Relaxed structures: U2Fe2Sn

Films of U2Fe2Sn with (100) faces were cut to different thicknesses. Each has the bulk's composition, and bare surfaces. The in-plane lattice was held at the bulk's, and all atoms relaxed.

The (100) surface of U2Fe2Sn (P4/mbm), 3.6 Å film, spin-polarized, relaxed in PBEsol (doubtful):
5
Lattice="7.1734 0 0 0 3.3146 0 0 0 15.3561" pbc="T T F"
U 2.602 1.657 6.438
Fe 4.746 0 7.252
Sn 0 0 7.678
Fe 2.428 0 8.104
U 4.571 1.657 8.918

The (100) surface of U2Fe2Sn (P4/mbm), 7.2 Å film, spin-polarized, relaxed in PBEsol:
10
Lattice="7.1734 0 0 0 3.3146 0 0 0 18.9428" pbc="T T F"
U 2.777 1.657 6.516
Sn 7.134 0 6.947
Fe 4.391 0 7.339
Fe 2.214 0 8.536
U 5.004 1.657 9.086
U 1.417 1.657 9.856
Fe 5.801 0 10.407
Fe 0.804 0 11.604
Sn 3.548 0 11.996
U 6.364 1.657 12.427

The (100) surface of U2Fe2Sn (P4/mbm), 10.8 Å film, relaxed in PBEsol:
15
Lattice="7.1734 0 0 0 3.3146 0 0 0 22.5294" pbc="T T F"
U 2.705 1.657 6.774
Fe 4.503 0 7.142
Sn 0.055 0 7.203
Fe 2.497 0 8.721
U 5.02 1.657 8.917
U 1.139 1.657 9.956
Fe 6.241 0 10.282
Sn 3.587 0 11.265
Fe 0.933 0 12.248
U 6.035 1.657 12.573
U 2.154 1.657 13.613
Fe 4.677 0 13.808
Sn 7.118 0 15.326
Fe 2.671 0 15.387
U 4.469 1.657 15.755

The (100) surface of U2Fe2Sn (P4/mbm), 10.8 Å film, relaxed in r2SCAN:
15
Lattice="7.2452 0 0 0 3.3238 0 0 0 22.5294" pbc="T T F"
U 2.986 1.662 6.584
Sn 0.179 0 6.857
Fe 4.576 0 7.251
Fe 2.407 0 8.702
U 5.351 1.662 8.985
U 1.27 1.662 9.762
Fe 6.237 0 10.408
Sn 3.623 0 11.265
Fe 1.008 0 12.121
U 5.976 1.662 12.768
U 1.894 1.662 13.545
Fe 4.838 0 13.827
Fe 2.67 0 15.278
Sn 7.066 0 15.673
U 4.259 1.662 15.946
